Relaxed structures: Sr2FeO4

Films of Sr2FeO4 with (001) faces were cut to different thicknesses. Each has the bulk's composition, and bare surfaces. Indices refer to the conventional cell of the ordered crystal (I4/mmm). The in-plane lattice was held at the bulk's, and all atoms relaxed.

Sr2FeO4 (I4/mmm), spin-polarized, relaxed in PBE (VASP):
{"group": "I4/mmm", "cell": {"a": 3.868, "c": 12.438}, "sites": [["Fe", "2a", 0, 0, 0], ["O", "4c", 0, 0.5, 0], ["O", "4e", 0, 0, 0.1555], ["Sr", "4e", 0, 0, 0.3583]]}

The (001) surface of Sr2FeO4 (I4/mmm), 6.2 Å film, spin-polarized, relaxed in PBE (VASP):
7
Lattice="3.868 0 0 0 3.868 0 0 0 16.8691" pbc="T T F"
O 1.934 1.934 6.516
Sr 0 0 6.694
O 1.934 0 8.435
O 0 1.934 8.435
Fe 1.934 1.934 8.435
Sr 0 0 10.175
O 1.934 1.934 10.353

The (001) surface of Sr2FeO4 (I4/mmm), 12.4 Å film, spin-polarized, relaxed in PBE (VASP):
14
Lattice="3.868 0 0 0 3.868 0 0 0 23.0879" pbc="T T F"
O 1.934 1.934 6.51
Sr 0 0 6.701
O 1.934 0 8.418
O 0 1.934 8.418
Fe 1.934 1.934 8.415
Sr 0 0 10.204
O 1.934 1.934 10.364
O 0 0 12.724
Sr 1.934 1.934 12.884
Fe 0 0 14.673
O 1.934 0 14.67
O 0 1.934 14.67
Sr 1.934 1.934 16.387
O 0 0 16.578

The (001) surface of Sr2FeO4 (I4/mmm), 18.7 Å film, spin-polarized, relaxed in PBE (VASP):
21
Lattice="3.868 0 0 0 3.868 0 0 0 29.3068" pbc="T T F"
O 1.934 1.934 6.509
Sr 0 0 6.7
O 1.934 0 8.416
O 0 1.934 8.416
Fe 1.934 1.934 8.414
Sr 0 0 10.202
O 1.934 1.934 10.36
O 0 0 12.716
Sr 1.934 1.934 12.891
Fe 0 0 14.653
O 1.934 0 14.653
O 0 1.934 14.653
Sr 1.934 1.934 16.416
O 0 0 16.591
O 1.934 1.934 18.946
Sr 0 0 19.104
O 1.934 0 20.891
O 0 1.934 20.891
Fe 1.934 1.934 20.893
Sr 0 0 22.607
O 1.934 1.934 22.798
